Relaxed structures: AlH3

One point defect at a time was put into AlH3: Al vacancy (site 1 of 2); Cu interstitial. The perfect cell has 48 atoms. Its lattice was held, and the atoms relaxed.

A neutral Al vacancy (site 1 of 2) in AlH3 (Pnnm), 48-atom cell, spin-polarized, relaxed in PBE (GPAW) (doubtful: the result may have an error that comes from the set-up or the analysis):
47
Lattice="-5.4465 0 -5.8046 5.4465 0 -5.8046 5.4465 -7.4223 0" pbc="T T T"
H 2.596 -3.781 -9.032
H 3.66 -6.02 -8.809
Al 4.185 -4.38 -8.798
Al 1.037 -3.098 -8.776
H 1.631 -1.506 -8.822
H 5.871 -4.755 -8.58
H -0.652 -2.723 -8.575
Al 2.741 -0.132 -8.583
H 6.96 -6.87 -7.544
H 1.751 -6.831 -7.508
H -1.592 -0.665 -7.537
H 3.572 -0.941 -7.347
H 4.024 -4.207 -7.044
H 1.166 -3.17 -7.027
H -0.988 -4.474 -6.924
H 6.211 -2.982 -6.93
H -0.273 -6.988 -5.805
Al 1.858 -6.735 -5.805
Al 6.985 -6.492 -5.805
H 3.533 -6.427 -5.805
H 8.51 -6.015 -5.805
H 1.076 -5.24 -5.805
H 5.931 -5.16 -5.805
Al 0.09 -3.767 -5.805
Al 5.059 -3.575 -5.805
H -0.904 -2.345 -5.805
H 4.096 -1.985 -5.805
H -3.167 -0.997 -5.805
Al -1.405 -0.721 -5.805
H 0.271 -0.267 -5.805
H 5.399 -0.297 -5.805
H -0.988 -4.474 -4.685
H 6.211 -2.982 -4.679
H 4.024 -4.207 -4.565
H 1.166 -3.17 -4.582
H 3.572 -0.941 -4.262
H 6.96 -6.87 -4.065
H 1.751 -6.831 -4.102
H -1.592 -0.665 -4.072
H 5.871 -4.755 -3.03
H -0.652 -2.723 -3.034
Al 2.741 -0.132 -3.026
H 3.66 -6.02 -2.8
Al 4.185 -4.38 -2.812
Al 1.037 -3.098 -2.833
H 1.631 -1.506 -2.787
H 2.596 -3.781 -2.577

A neutral Cu interstitial in AlH3 (Pnnm), 48-atom cell, relaxed in PBE (GPAW):
49
Lattice="-5.4465 0 -5.8046 5.4465 0 -5.8046 5.4465 -7.4223 0" pbc="T T T"
H 1.126 -3.025 -10.369
H 6.75 -7.185 -9.907
Al 2.515 -0.325 -8.788
Al 2.822 -7.346 -8.696
H 3.781 -5.88 -8.728
H 5.995 -4.667 -8.743
Al 4.314 -4.269 -8.669
H -0.59 -2.768 -8.673
H 2.728 -3.657 -8.558
Al 1.119 -3.172 -8.636
H 1.39 -1.55 -8.339
H 7.067 -6.83 -7.585
H 3.673 -0.813 -7.61
H 1.703 -6.683 -7.532
H -1.56 -0.498 -7.449
H 4.442 -4.313 -6.969
H 1.081 -3.369 -6.904
H -3.322 -0.967 -5.979
H 8.759 -6.45 -5.925
H 6.605 -5.062 -5.899
Al 5.574 -3.66 -5.853
H -0.748 -2.175 -5.931
Al 3.85 -0.703 -5.854
Al 1.448 -6.775 -5.797
Al 7.046 -6.733 -5.819
H 2.122 -1.013 -5.758
H 2.691 -5.559 -5.713
Al -0.057 -3.811 -5.741
H 4.42 -2.337 -5.72
Al -1.664 -0.825 -5.687
H 0.401 -5.43 -5.607
H 5.242 -7.059 -5.427
Cu 3.856 -6.032 -4.7
H 1.096 -3.123 -4.657
H 4.494 -4.452 -4.648
H -1.268 -4.102 -4.577
H 7.216 -6.676 -4.08
H -2.149 -1.444 -4.059
H 3.902 -0.57 -4.102
H 3.681 -6.145 -3.062
H 2.696 -3.747 -2.932
Al 1.172 -3.004 -2.932
H -0.498 -2.597 -2.875
H 1.856 -1.42 -2.934
H 5.953 -4.814 -2.848
Al 4.262 -4.374 -2.805
H 1.16 -2.925 -1.184
H 4.199 -4.39 -1.109
H -0.01 -0.213 -0.326
